Relaxed structures: In2Ga2AsP2Sb

Hydrostatic pressure was applied to In2Ga2AsP2Sb. The atoms and the lattice relaxed at each pressure.

In2Ga2AsP2Sb (P2), relaxed in PBEsol+D3 (SIESTA):
{"group": "P2", "cell": {"a": 5.854, "b": 5.901, "c": 5.861, "beta": 90.24}, "sites": [["As", "1c", 0.5, 0.7689, 0], ["Ga", "2e", 0.2572, 0.9929, 0.7326], ["In", "2e", 0.2589, 0.5086, 0.267], ["P", "1b", 0, 0.7686, 0.5], ["P", "1d", 0.5, 0.2274, 0.5], ["Sb", "1a", 0, 0.2321, 0]]}

In2Ga2AsP2Sb (P2), at 0.5 GPa, relaxed in r2SCAN (our DFT code):
{"group": "P2", "cell": {"a": 5.861, "b": 5.917, "c": 5.874, "beta": 90.26}, "sites": [["As", "1c", 0.5, 0.7696, 0], ["Ga", "2e", 0.2579, 0.993, 0.7321], ["In", "2e", 0.2581, 0.5087, 0.2657], ["P", "1b", 0, 0.7694, 0.5], ["P", "1d", 0.5, 0.2275, 0.5], ["Sb", "1a", 0, 0.23, 0]]}

In2Ga2AsP2Sb (P2), at 0.5 GPa, relaxed in PBEsol (our DFT code):
{"group": "P2", "cell": {"a": 5.838, "b": 5.893, "c": 5.857, "beta": 90.33}, "sites": [["As", "1c", 0.5, 0.7696, 0], ["Ga", "2e", 0.2582, 0.9929, 0.7311], ["In", "2e", 0.258, 0.509, 0.2657], ["P", "1b", 0, 0.7689, 0.5], ["P", "1d", 0.5, 0.2284, 0.5], ["Sb", "1a", 0, 0.2292, 0]]}

In2Ga2AsP2Sb (P2), at 0.5 GPa, relaxed in PBEsol+D3 (SIESTA):
{"group": "P2", "cell": {"a": 5.839, "b": 5.887, "c": 5.846, "beta": 90.25}, "sites": [["As", "1c", 0.5, 0.7691, 0], ["Ga", "2e", 0.2572, 0.9928, 0.7325], ["In", "2e", 0.259, 0.5087, 0.267], ["P", "1b", 0, 0.7687, 0.5], ["P", "1d", 0.5, 0.2274, 0.5], ["Sb", "1a", 0, 0.2318, 0]]}

In2Ga2AsP2Sb (P2), at 1 GPa, relaxed in r2SCAN (our DFT code):
{"group": "P2", "cell": {"a": 5.847, "b": 5.903, "c": 5.86, "beta": 90.27}, "sites": [["As", "1c", 0.5, 0.7697, 0], ["Ga", "2e", 0.2579, 0.993, 0.732], ["In", "2e", 0.2582, 0.5088, 0.2658], ["P", "1b", 0, 0.7695, 0.5], ["P", "1d", 0.5, 0.2274, 0.5], ["Sb", "1a", 0, 0.23, 0]]}

In2Ga2AsP2Sb (P2), at 1 GPa, relaxed in PBEsol (our DFT code):
{"group": "P2", "cell": {"a": 5.823, "b": 5.878, "c": 5.841, "beta": 90.33}, "sites": [["As", "1c", 0.5, 0.7698, 0], ["Ga", "2e", 0.2582, 0.9929, 0.7311], ["In", "2e", 0.2581, 0.509, 0.2658], ["P", "1b", 0, 0.769, 0.5], ["P", "1d", 0.5, 0.2282, 0.5], ["Sb", "1a", 0, 0.2292, 0]]}

In2Ga2AsP2Sb (P2), at 1 GPa, relaxed in PBEsol+D3 (SIESTA):
{"group": "P2", "cell": {"a": 5.824, "b": 5.874, "c": 5.831, "beta": 90.25}, "sites": [["As", "1c", 0.5, 0.7692, 0], ["Ga", "2e", 0.2572, 0.9928, 0.7324], ["In", "2e", 0.2591, 0.5087, 0.2671], ["P", "1b", 0, 0.7687, 0.5], ["P", "1d", 0.5, 0.2273, 0.5], ["Sb", "1a", 0, 0.2318, 0]]}

In2Ga2AsP2Sb (P2), at 1.5 GPa, relaxed in r2SCAN (our DFT code):
{"group": "P2", "cell": {"a": 5.832, "b": 5.89, "c": 5.845, "beta": 90.28}, "sites": [["As", "1c", 0.5, 0.7698, 0], ["Ga", "2e", 0.2579, 0.9929, 0.732], ["In", "2e", 0.2583, 0.5088, 0.2659], ["P", "1b", 0, 0.7695, 0.5], ["P", "1d", 0.5, 0.2273, 0.5], ["Sb", "1a", 0, 0.2299, 0]]}

In2Ga2AsP2Sb (P2), at 1.5 GPa, relaxed in PBEsol (our DFT code):
{"group": "P2", "cell": {"a": 5.809, "b": 5.863, "c": 5.826, "beta": 90.32}, "sites": [["As", "1c", 0.5, 0.7699, 0], ["Ga", "2e", 0.2582, 0.9928, 0.7311], ["In", "2e", 0.2582, 0.509, 0.2659], ["P", "1b", 0, 0.7691, 0.5], ["P", "1d", 0.5, 0.228, 0.5], ["Sb", "1a", 0, 0.2292, 0]]}

In2Ga2AsP2Sb (P2), at 1.5 GPa, relaxed in PBEsol+D3 (SIESTA):
{"group": "P2", "cell": {"a": 5.811, "b": 5.861, "c": 5.817, "beta": 90.25}, "sites": [["As", "1c", 0.5, 0.7693, 0], ["Ga", "2e", 0.2571, 0.9928, 0.7324], ["In", "2e", 0.2593, 0.5087, 0.2673], ["P", "1b", 0, 0.7687, 0.5], ["P", "1d", 0.5, 0.227, 0.5], ["Sb", "1a", 0, 0.2319, 0]]}

In2Ga2AsP2Sb (P2), at 2 GPa, relaxed in r2SCAN (our DFT code):
{"group": "P2", "cell": {"a": 5.818, "b": 5.877, "c": 5.832, "beta": 90.29}, "sites": [["As", "1c", 0.5, 0.7698, 0], ["Ga", "2e", 0.258, 0.9929, 0.732], ["In", "2e", 0.2584, 0.5089, 0.266], ["P", "1b", 0, 0.7696, 0.5], ["P", "1d", 0.5, 0.2271, 0.5], ["Sb", "1a", 0, 0.2299, 0]]}

In2Ga2AsP2Sb (P2), at 2 GPa, relaxed in PBEsol (our DFT code):
{"group": "P2", "cell": {"a": 5.796, "b": 5.848, "c": 5.812, "beta": 90.32}, "sites": [["As", "1c", 0.5, 0.7701, 0], ["Ga", "2e", 0.2581, 0.9928, 0.7311], ["In", "2e", 0.2583, 0.509, 0.266], ["P", "1b", 0, 0.7691, 0.5], ["P", "1d", 0.5, 0.2279, 0.5], ["Sb", "1a", 0, 0.2293, 0]]}

In2Ga2AsP2Sb (P2), at 2 GPa, relaxed in PBEsol+D3 (SIESTA):
{"group": "P2", "cell": {"a": 5.797, "b": 5.849, "c": 5.803, "beta": 90.26}, "sites": [["As", "1c", 0.5, 0.7692, 0], ["Ga", "2e", 0.2572, 0.9928, 0.7325], ["In", "2e", 0.2594, 0.5088, 0.2676], ["P", "1b", 0, 0.7689, 0.5], ["P", "1d", 0.5, 0.2268, 0.5], ["Sb", "1a", 0, 0.232, 0]]}
